Crystal record: Pd6Au5In (Immm)

The starting structure is a calculated one from the Alexandria database (agm006105651).

How was it computed?
Our DFT code relaxed the cell in r2SCAN, with our DFT code's soft PAW datasets, plane waves to 500 eV, Gaussian smearing of 0.1 eV. That geometry also served for the hybrid HSE06 (our DFT code). A copy was also relaxed with PBEsol (our DFT code) and the machine-learned potential PET-OMat-S.

Computing times, on virtual CPUs of a shared AMD EPYC server
Method | k-points | One run
r2SCAN (our DFT code) | 7×7×7 | 2.2 min on 1 CPU
r2SCAN (VASP) | 7×7×7 | not given
PBEsol (our DFT code) | 7×7×7 | 94 s on 1 CPU
mBEEF (VASP) | 7×7×7 | not given
r2SCAN+SOC (our DFT code) | 7×7×7 | 1.6 min on 4 CPUs
HSE06 (our DFT code) | 7×7×7 | 1.7 min on 16 CPUs
PET-OMat-S | n/a | under 1 s on 1 CPU
One run is the wall time to compute the 12-atom cell from scratch, at fixed geometry with those k-points, plus any analysis of its bands, orbitals and charges, which differs between methods.

HSE06 tends to make a metal's bands too wide and its moments too large, so a GGA is often nearer to measurement. The density of states is a broadened average over interpolated bands, and can be 20% or more from the value at the Fermi level itself.

Where are the atoms?
data_Pd6Au5In
_symmetry_space_group_name_H-M 'Immm'
_symmetry_Int_Tables_number 71
_cell_length_a 4.26
_cell_length_b 7.249
_cell_length_c 12.717
_cell_angle_alpha 90
_cell_angle_beta 90
_cell_angle_gamma 90
loop_
_atom_site_label
_atom_site_fract_x
_atom_site_fract_y
_atom_site_fract_z
Pd1 0 0.2553 0
Pd2 0 0.2472 0.335
In1 0 0 0.5
Au1 0.5 0 0
Au2 0 0 0.1655
Au3 0 0.5 0.1705

What is known of its stability?
At 0 K, PBEsol finds no imaginary vibration at the zone centre.

What does the calculation predict?
Property | Method and value
Formation energy (eV/atom) | r2SCAN gives −0.249, PBEsol gives −0.219, PET-OMat-S gives −0.229
Volume per atom (Å³) | r2SCAN gives 16.36, PBEsol gives 15.91, PET-OMat-S gives 16.77
Bulk modulus (GPa) | PBEsol gives 180, PET-OMat-S gives 142
Density of states within 0.4 eV of E_F (states/eV per atom) | r2SCAN gives 0.41, HSE06 gives 0.24, PBEsol gives 0.57
Shear modulus (GPa) | PBEsol gives 43, PET-OMat-S gives 33
Debye temperature from elasticity (K) | PBEsol gives 226, PET-OMat-S gives 199

It has no band gap in r2SCAN. It has none in HSE06 either.